Relaxed structures: MnCu4ZnAl2

One point defect at a time was put into MnCu4ZnAl2: Mn-on-Al antisite (next to 8 Cu and 4 Zn); Al-on-Mn antisite; Cu vacancy. The perfect cell has 32 atoms. Its lattice was held, and the atoms relaxed.

MnCu4ZnAl2 (P4/mmm), spin-polarized, relaxed in PBEsol:
{"group": "P4/mmm", "cell": {"a": 3.86, "c": 6.714}, "sites": [["Al", "1b", 0, 0, 0.5], ["Al", "1c", 0.5, 0.5, 0], ["Cu", "4i", 0, 0.5, 0.2521], ["Mn", "1a", 0, 0, 0], ["Zn", "1d", 0.5, 0.5, 0.5]]}

A neutral Mn-on-Al antisite (next to 8 Cu and 4 Zn) in MnCu4ZnAl2 (P4/mmm), 32-atom cell, spin-polarized, relaxed in PBEsol:
{"group": "I4/mmm", "cell": {"a": 7.719, "c": 13.428}, "sites": [["Al", "2b", 0, 0, 0.5], ["Al", "4c", 0, 0.5, 0], ["Al", "8f", 0.25, 0.25, 0.25], ["Cu", "16n", 0, 0.2486, 0.1247], ["Cu", "16n", 0, 0.2507, 0.3761], ["Mn", "2a", 0, 0, 0], ["Mn", "4d", 0, 0.5, 0.25], ["Mn", "4e", 0, 0, 0.2512], ["Zn", "8h", 0.247, 0.247, 0]]}

A neutral Al-on-Mn antisite in MnCu4ZnAl2 (P4/mmm), 32-atom cell, spin-polarized, relaxed in PBEsol:
{"group": "I4/mmm", "cell": {"a": 7.719, "c": 13.428}, "sites": [["Al", "2a", 0, 0, 0], ["Al", "4d", 0, 0.5, 0.25], ["Al", "4e", 0, 0, 0.2531], ["Al", "8h", 0.2437, 0.2437, 0.5], ["Cu", "16n", 0, 0.2485, 0.1251], ["Cu", "16n", 0, 0.2519, 0.3736], ["Mn", "2b", 0, 0, 0.5], ["Mn", "4c", 0, 0.5, 0], ["Zn", "8f", 0.25, 0.25, 0.25]]}

A neutral Cu vacancy in MnCu4ZnAl2 (P4/mmm), 32-atom cell, spin-polarized, relaxed in PBEsol:
{"group": "Imm2", "cell": {"a": 7.719, "b": 7.719, "c": 13.428}, "sites": [["Al", "4c", 0.2443, 0, 0.4939], ["Al", "4c", 0.2496, 0, 0.0021], ["Al", "4d", 0, 0.2456, 0.2545], ["Al", "4d", 0, 0.2499, 0.7488], ["Cu", "2a", 0, 0, 0.1282], ["Cu", "2a", 0, 0, 0.6201], ["Cu", "2a", 0, 0, 0.8771], ["Cu", "2b", 0, 0.5, 0.1247], ["Cu", "2b", 0, 0.5, 0.3766], ["Cu", "2b", 0, 0.5, 0.6234], ["Cu", "2b", 0, 0.5, 0.877], ["Cu", "8e", 0.243, 0.2445, 0.8762], ["Cu", "8e", 0.2472, 0.248, 0.6235], ["Mn", "4c", 0.2476, 0, 0.2532], ["Mn", "4c", 0.2499, 0, 0.7494], ["Zn", "4d", 0, 0.245, 0.4935], ["Zn", "4d", 0, 0.2504, 0.0035]]}
